Cu2PtNi (P3m1)

This crystal was derived from Ru2PtNi (P3m1; itself made from Ru by substitution) by replacing Ru by Cu.

Method
We optimised the atoms and lattice with plane-wave PBE in VASP, keeping the symmetry. We then ran SCAN (VASP) on the result. For comparison we relaxed it with the machine-learned potential SevenNet-0.

Computing times, on virtual CPUs of a shared server
Method | k-points | One run
PBE (VASP) | 16×16×5 | 4.7 min on 1 CPU
SCAN (VASP) | 16×16×5 | 20 min on 2 CPUs
SevenNet-0 | n/a | under 1 s on 1 CPU
One run is the wall time to compute the 4-atom cell from scratch, at fixed geometry with those k-points, plus any analysis of its bands, orbitals and charges, which differs between methods.

The plasma energy is the unscreened one, from the bands' slopes on the Fermi surface, which was sampled on a fine grid of its own, and not on the k-mesh. It is not the plasmon's energy, which is shifted by transitions between bands. Among metals that have been measured, Drude fits to optical data mostly come within 10% of such values for simple and noble metals. They are up to about 40% lower for transition metals and their compounds, and lower still for strongly correlated ones. The mean over directions is a root mean square. Spin-orbit coupling can matter with Pt: in tests on metals with 5d elements, it lowered the plasma energy by 5% typically and 17% at most. Bulk Cu2PtNi was computed with parallel spins. At its relaxed geometry under PBE, the lower of two antiparallel starts ends within 15 meV per magnetic atom, so the true order is left open.

Structure
The crystal is trigonal (P3m1). Its primitive cell in extended XYZ format, in Å:
4
Lattice="2.6554 0 0 -1.3277 2.2996 0 0 0 8.4738" pbc="T T T"
Ni 1.328 0.767 3.271
Cu 0 1.533 5.274
Cu 1.328 0.767 7.319
Pt 0 1.533 1.083

Properties
Property | PBE | SevenNet-0 | SCAN
Formation energy (eV/atom) | 0.003 | −0.001 | n/a
Spin moment per atom (μB) | 0.13 | n/a | 0.29
Volume per atom (Å³) | 12.94 | 12.82 | n/a
Drude plasma energy (mean over directions), in eV | 5.62 | n/a | n/a

It has no band gap in PBE, and the states at the Fermi level are mainly Ni d and Pt d.

Stability
At 0 K, SevenNet-0 finds no imaginary vibration in a supercell of 64 atoms.